Relaxed structures: WMoSe3Te

Biaxial strain was applied to WMoSe3Te in the (0001) plane. Positive strain is tensile. The atoms and the rest of the lattice relaxed, so that the only stress is the imposed one.

WMoSe3Te (P3m1), -0.8% biaxial strain in the (0001) plane, relaxed in rev-vdW-DF2 (VASP):
{"group": "P3m1", "cell": {"a": 3.334, "c": 13.345}, "sites": [["Mo", "1b", "1/3", "2/3", 0.7458], ["Se", "1b", "1/3", "2/3", 0.3853], ["Se", "1c", "2/3", "1/3", 0.6208], ["Se", "1c", "2/3", "1/3", 0.8706], ["Te", "1b", "1/3", "2/3", 0.1169], ["W", "1c", "2/3", "1/3", 0.2606]]}

WMoSe3Te (P3m1), +0.8% biaxial strain in the (0001) plane, relaxed in rev-vdW-DF2 (VASP):
{"group": "P3m1", "cell": {"a": 3.388, "c": 13.243}, "sites": [["Mo", "1b", "1/3", "2/3", 0.7457], ["Se", "1b", "1/3", "2/3", 0.3847], ["Se", "1c", "2/3", "1/3", 0.6211], ["Se", "1c", "2/3", "1/3", 0.8701], ["Te", "1b", "1/3", "2/3", 0.1176], ["W", "1c", "2/3", "1/3", 0.2607]]}

WMoSe3Te (P3m1), +1.6% biaxial strain in the (0001) plane, relaxed in rev-vdW-DF2 (VASP):
{"group": "P3m1", "cell": {"a": 3.415, "c": 13.195}, "sites": [["Mo", "1b", "1/3", "2/3", 0.7457], ["Se", "1b", "1/3", "2/3", 0.3844], ["Se", "1c", "2/3", "1/3", 0.6213], ["Se", "1c", "2/3", "1/3", 0.8699], ["Te", "1b", "1/3", "2/3", 0.1179], ["W", "1c", "2/3", "1/3", 0.2607]]}

WMoSe3Te (P3m1), +1.6% biaxial strain in the (0001) plane, other dimensions held, relaxed in rev-vdW-DF2 (VASP):
{"group": "P3m1", "cell": {"a": 3.415, "c": 13.278}, "sites": [["Mo", "1b", "1/3", "2/3", 0.7457], ["Se", "1b", "1/3", "2/3", 0.3837], ["Se", "1c", "2/3", "1/3", 0.622], ["Se", "1c", "2/3", "1/3", 0.8692], ["Te", "1b", "1/3", "2/3", 0.1187], ["W", "1c", "2/3", "1/3", 0.2606]]}
